Relaxed structures: Rb2OsCl4Br2

Films of Rb2OsCl4Br2 were cut with (100) or (101) faces. Each has the bulk's composition, and bare surfaces. Indices refer to the conventional cell of the ordered crystal (I4/mmm). On the cubic axes of the simpler crystal in which Cl and Br aren't told apart, (100) is of the type {110} and (101) is of the type {111}. The in-plane lattice was held at the bulk's, and all atoms relaxed.

Rb2OsCl4Br2 (I4/mmm), spin-polarized, relaxed in PBEsol (GPAW):
{"group": "I4/mmm", "cell": {"a": 7.103, "c": 9.917}, "sites": [["Br", "4e", 0, 0, 0.2498], ["Cl", "8h", 0.2313, 0.2313, 0], ["Os", "2a", 0, 0, 0], ["Rb", "4d", 0, 0.5, 0.25]]}

The (100) surface of Rb2OsCl4Br2 (I4/mmm), 10.7 Å film, spin-polarized, relaxed in r2SCAN (VASP):
27
Lattice="7.178 0 0 0 10.1656 0 0 0 23.4133" pbc="T T F"
Cl 1.901 5.083 6.463
Cl 5.277 5.083 6.463
Br 3.589 2.572 8.068
Os 3.589 5.083 8.058
Br 3.589 7.594 8.068
Rb 0 2.773 8.223
Rb 0 7.392 8.223
Cl 1.96 5.083 9.776
Cl 5.218 5.083 9.776
Cl 1.653 0 10.047
Cl 5.525 0 10.047
Os 0 0 11.707
Br 0 2.509 11.707
Rb 3.589 2.555 11.707
Rb 3.589 7.611 11.707
Br 0 7.656 11.707
Cl 1.653 0 13.366
Cl 5.525 0 13.366
Cl 1.96 5.083 13.637
Cl 5.218 5.083 13.637
Rb 0 2.773 15.191
Rb 0 7.392 15.191
Br 3.589 2.572 15.345
Br 3.589 7.594 15.345
Os 3.589 5.083 15.355
Cl 1.901 5.083 16.95
Cl 5.277 5.083 16.95

The (100) surface of Rb2OsCl4Br2 (I4/mmm), 10.7 Å film, spin-polarized, relaxed in PBEsol (GPAW):
27
Lattice="7.1028 0 0 0 9.9181 0 0 0 23.4133" pbc="T T F"
Cl 1.873 4.959 6.543
Cl 5.23 4.959 6.543
Br 3.551 2.477 8.118
Os 3.551 4.959 8.127
Br 3.551 7.441 8.118
Rb 0 2.685 8.273
Rb 0 7.233 8.273
Cl 1.932 4.959 9.816
Cl 5.17 4.959 9.816
Cl 1.634 0 10.049
Cl 5.468 0 10.049
Os 0 0 11.707
Br 0 2.481 11.707
Rb 3.551 2.451 11.707
Br 0 7.437 11.707
Rb 3.551 7.467 11.707
Cl 1.634 0 13.364
Cl 5.468 0 13.364
Cl 1.932 4.959 13.598
Cl 5.17 4.959 13.598
Rb 0 2.685 15.14
Rb 0 7.233 15.14
Br 3.551 2.477 15.295
Os 3.551 4.959 15.286
Br 3.551 7.441 15.295
Cl 1.873 4.959 16.871
Cl 5.23 4.959 16.871

The (101) surface of Rb2OsCl4Br2 (I4/mmm), 11.6 Å film, spin-polarized, relaxed in r2SCAN (VASP):
18
Lattice="7.1829 -0.0301 0 -3.5703 6.2328 0 0 0 21.682" pbc="T T F"
Br 1.806 3.102 6.344
Rb 7.142 -0.006 6.634
Cl 3.553 0.154 6.565
Cl 5.232 3.036 6.565
Os 3.528 2.098 7.859
Cl 1.838 1.183 9.213
Cl 3.491 4.02 9.213
Rb -0.047 4.181 9.343
Br 5.251 1.095 9.394
Rb 3.47 2.132 12.339
Br -1.828 5.218 12.288
Cl -0.068 2.293 12.469
Cl 1.585 5.131 12.469
Os -0.105 4.215 13.823
Rb 7.034 0.057 15.048
Cl -1.809 3.277 15.117
Cl -0.13 6.159 15.117
Br 1.617 3.212 15.338

The (101) surface of Rb2OsCl4Br2 (I4/mmm), 11.6 Å film, spin-polarized, relaxed in PBEsol (GPAW):
18
Lattice="7.0581 -0.001 0 -3.4834 6.1386 0 0 0 21.682" pbc="T T F"
Br 1.789 3.068 6.419
Cl 3.515 0.146 6.626
Cl 5.182 3.008 6.626
Rb 7.047 0.005 6.689
Os 3.495 2.074 7.917
Cl 1.816 1.161 9.25
Cl 3.461 3.985 9.25
Br 5.198 1.083 9.426
Rb -0.026 4.125 9.358
Rb 3.415 2.121 12.324
Br -1.809 5.163 12.256
Cl -0.073 2.261 12.432
Cl 1.573 5.085 12.432
Os -0.106 4.172 13.765
Rb 6.883 0.101 14.993
Cl -1.793 3.238 15.056
Cl -0.126 6.1 15.056
Br 1.6 3.178 15.263
